La6AsP2Sb3 (C2/m)

La6AsP2Sb3 was built from La2AsSb (R-3m) by replacing 66.7% of the As by P in an ordered pattern.

How was it computed?
The geometry is from r2SCAN (500 eV cutoff) under symmetry constraints. Values from the hybrid HSE06, PBEsol and the machine-learned potential PET-MAD-S 1.6 follow a separate relaxation.

Computing times, on virtual CPUs of a shared AMD EPYC server
Method | k-points | One run
r2SCAN | 6×6×5 | 1.8 min on 2 CPUs
PBEsol | 6×6×5 | 2.7 min on 1 CPU
HSE06 | 6×6×5 | 89 s on 12 CPUs
HISS | 6×6×5 | 1.7 min on 12 CPUs
PET-MAD-S 1.6 | n/a | under 1 s on 1 CPU
One run is the wall time to compute the 12-atom cell from scratch, at fixed geometry with those k-points, plus any analysis of its bands, orbitals and charges, which differs between methods.

The formation energy's elemental references include orthorhombic P. HSE06 tends to make a metal's bands too wide and its moments too large, so a GGA is often nearer to measurement. The density of states is a broadened average over interpolated bands, and can be 20% or more from the value at the Fermi level itself.

What does the calculation predict?
Method | Formation energy (eV/atom) | Volume per atom (Å³) | Bulk modulus (GPa) | Density of states within 0.4 eV of E_F (states/eV per atom)
r2SCAN | −1.658 | 31.78 | n/a | 0.14
HSE06 | −1.637 | 31.38 | n/a | 0.10
PBEsol | −1.383 | 30.26 | n/a | 0.24
PET-MAD-S 1.6 | −1.645 | 31.36 | 54 | n/a

It has no band gap in r2SCAN, and the states at the Fermi level are mainly La d and Sb p. It has none in HSE06 or HISS either.

What is known of its stability?
At 0 K, r2SCAN finds no imaginary vibration at the zone centre.

Where are the atoms?
data_La6AsP2Sb3
_symmetry_space_group_name_H-M 'C2/m'
_symmetry_Int_Tables_number 12
_cell_length_a 7.735
_cell_length_b 13.398
_cell_length_c 7.798
_cell_angle_alpha 90
_cell_angle_beta 109.31
_cell_angle_gamma 90
loop_
_atom_site_label
_atom_site_fract_x
_atom_site_fract_y
_atom_site_fract_z
P1 0 0.1668 0.5
As1 0 0.5 0.5
Sb1 0 0.3345 0
Sb2 0 0 0
La1 0.2403 0 0.7314
La2 0.2542 0.1684 0.2678